Relaxed structures: Ba3Ac

In Ba3Ac, one Ba atom in 18 was replaced by Sr, Y or La. All runs used one cell of 24 atoms, in which the atoms and the lattice relaxed.

Ba3Ac (P63/mmc), relaxed in r2SCAN:
{"group": "P6_3/mmc", "cell": {"a": 8.73, "c": 7.018}, "sites": [["Ac", "2d", "1/3", "2/3", 0.75], ["Ba", "6h", 0.1709, 0.3418, 0.25]]}

Ba3Ac (P63/mmc), relaxed in PBEsol:
{"group": "P6_3/mmc", "cell": {"a": 8.415, "c": 6.727}, "sites": [["Ac", "2c", "1/3", "2/3", 0.25], ["Ba", "6h", 0.1705, 0.3409, 0.75]]}

Sr substituting for Ba in Ba3Ac (P63/mmc), 1 in 18, relaxed in r2SCAN:
24
Lattice="8.6681 -0.0713 7.009 -4.3974 7.6165 7.011 -4.2724 -7.5425 7.009" pbc="T T T"
Ba 0.011 -2.587 5.263
Ba -2.236 1.304 5.251
Sr 2.184 1.262 5.257
Ac 4.345 2.482 8.741
Ba -4.258 -4.952 8.759
Ac 0.049 -5.019 8.782
Ba 6.491 -1.351 8.764
Ba 2.25 -1.281 8.765
Ba -2.197 -1.244 8.759
Ac -4.312 2.589 8.763
Ba 0.031 2.621 8.762
Ba -2.113 6.334 8.764
Ba -6.485 1.332 12.228
Ba 2.111 -6.326 12.266
Ba -0.028 -2.622 12.267
Ac 4.331 -2.574 12.266
Ac -4.334 -2.539 12.254
Ba -2.271 1.292 12.273
Ba 2.181 1.264 12.307
Ba 4.254 4.934 12.262
Ac -0.096 5.062 12.28
Ba -2.172 -1.251 15.772
Ba 2.255 -1.311 15.769
Ba -0.01 2.613 15.775

Sr substituting for Ba in Ba3Ac (P63/mmc), 1 in 18, relaxed in PBEsol:
24
Lattice="8.3977 -0.0085 6.7201 -4.2076 7.2878 6.7219 -4.1915 -7.2768 6.7201" pbc="T T T"
Ba 0.008 -2.475 5.04
Ba -2.14 1.245 5.041
Sr 2.144 1.239 5.041
Ba -4.189 -4.796 8.402
Ac -0.002 -4.85 8.409
Ba -2.143 -1.238 8.401
Ba 2.149 -1.237 8.399
Ba 6.253 -1.244 8.4
Ac -4.195 2.437 8.401
Ac 4.196 2.416 8.392
Ba 0.008 2.488 8.399
Ba -2.05 6.052 8.404
Ba -6.256 1.247 11.747
Ba 2.043 -6.05 11.757
Ba -0.012 -2.49 11.764
Ac -4.192 -2.436 11.755
Ac 4.201 -2.43 11.761
Ba -2.155 1.242 11.763
Ba 2.141 1.239 11.776
Ba 4.188 4.793 11.76
Ac -0.016 4.868 11.768
Ba -2.147 -1.237 15.122
Ba 2.15 -1.24 15.121
Ba -0.001 2.486 15.122

Y substituting for Ba in Ba3Ac (P63/mmc), 1 in 18, relaxed in r2SCAN:
24
Lattice="8.7883 0.2005 6.9495 -4.188 7.2539 6.9089 -4.5678 -7.5106 6.9495" pbc="T T T"
Ba -2.058 1.212 5.129
Y 2.344 1.335 5.202
Ba 0.037 -2.416 5.275
Ac 4.272 2.385 8.329
Ba 2.085 -1.223 8.646
Ba -0.001 2.429 8.584
Ba -4.568 -5.122 8.707
Ba -2.403 -1.349 8.689
Ba 6.435 -1.234 8.665
Ac -4.377 2.29 8.656
Ba -2.069 6.01 8.729
Ac -0.35 -5.031 9.025
Ac -4.114 -2.81 12.124
Ba 0.043 -2.518 12.136
Ba -6.278 1.035 12.117
Ba 2.373 1.472 12.146
Ba 4.665 4.983 12.079
Ac 0.125 5.268 12.139
Ba 2.077 -6.042 12.167
Ac 4.439 -2.329 12.151
Ba -2.092 1.264 12.184
Ba -2.322 -1.397 15.606
Ba 2.159 -1.34 15.565
Ba -0.032 2.456 15.647

Y substituting for Ba in Ba3Ac (P63/mmc), 1 in 18, relaxed in PBEsol:
24
Lattice="8.3653 0.0463 6.6587 -4.1355 7.1628 6.6499 -4.2227 -7.2215 6.6587" pbc="T T T"
Ba 0.013 -2.376 5.023
Ba -2.048 1.193 4.961
Y 2.207 1.27 4.992
Ac 4.118 2.347 8.124
Ba -2.172 -1.246 8.342
Ba 2.086 -1.183 8.26
Ba 6.204 -1.218 8.3
Ac -4.155 2.372 8.317
Ba 0.034 2.414 8.259
Ba -4.201 -4.829 8.382
Ba -2.024 5.979 8.374
Ac -0.128 -4.835 8.518
Ba -0.013 -2.466 11.65
Ba -6.174 1.164 11.639
Ba 4.239 4.739 11.613
Ac -0.014 4.948 11.632
Ba 2.004 -5.96 11.652
Ac -4.077 -2.551 11.66
Ac 4.186 -2.371 11.651
Ba -2.13 1.237 11.679
Ba 2.155 1.274 11.653
Ba -2.144 -1.25 14.976
Ba 2.13 -1.254 14.974
Ba -0.01 2.453 14.977

La substituting for Ba in Ba3Ac (P63/mmc), 1 in 18, relaxed in r2SCAN:
24
Lattice="8.8044 0.1972 6.9592 -4.2072 7.2871 6.929 -4.5729 -7.5262 6.9592" pbc="T T T"
Ba -2.102 1.212 5.128
La 2.341 1.338 5.212
Ba 0.011 -2.447 5.295
Ac 4.292 2.41 8.329
Ba -0.016 2.437 8.604
Ba -4.582 -5.097 8.724
Ba -2.4 -1.339 8.697
Ba 2.111 -1.244 8.659
Ba 6.457 -1.233 8.686
Ac -4.41 2.298 8.676
Ba -2.093 6.034 8.749
Ac -0.328 -5.036 9.054
Ba 2.376 1.48 12.135
Ba 4.673 4.987 12.1
Ba 2.124 -6.067 12.185
Ac -4.16 -2.759 12.152
Ba 0.052 -2.477 12.157
Ac 4.431 -2.342 12.171
Ba -6.298 1.057 12.177
Ba -2.113 1.293 12.212
Ac 0.139 5.24 12.16
Ba -2.345 -1.396 15.636
Ba 2.157 -1.318 15.604
Ba -0.026 2.464 15.667

La substituting for Ba in Ba3Ac (P63/mmc), 1 in 18, relaxed in PBEsol:
24
Lattice="8.3841 0.0469 6.6733 -4.1451 7.1795 6.6655 -4.2326 -7.2374 6.6733" pbc="T T T"
Ba 0.004 -2.397 5.031
Ba -2.07 1.197 4.975
La 2.209 1.271 5.003
Ac 4.135 2.361 8.163
Ba 2.094 -1.191 8.28
Ba 6.22 -1.224 8.325
Ac -4.173 2.373 8.336
Ba 0.027 2.422 8.279
Ba -4.213 -4.834 8.4
Ba -2.18 -1.244 8.354
Ba -2.031 5.986 8.393
Ac -0.117 -4.842 8.516
Ba 4.255 4.751 11.645
Ba 2.02 -5.971 11.681
Ac -4.099 -2.529 11.689
Ba -0.006 -2.461 11.672
Ac 4.187 -2.38 11.676
Ba -6.191 1.17 11.675
Ba -2.133 1.246 11.7
Ba 2.16 1.274 11.67
Ac 0.003 4.935 11.656
Ba -2.147 -1.251 15.009
Ba 2.133 -1.254 15.008
Ba -0.01 2.458 15.011
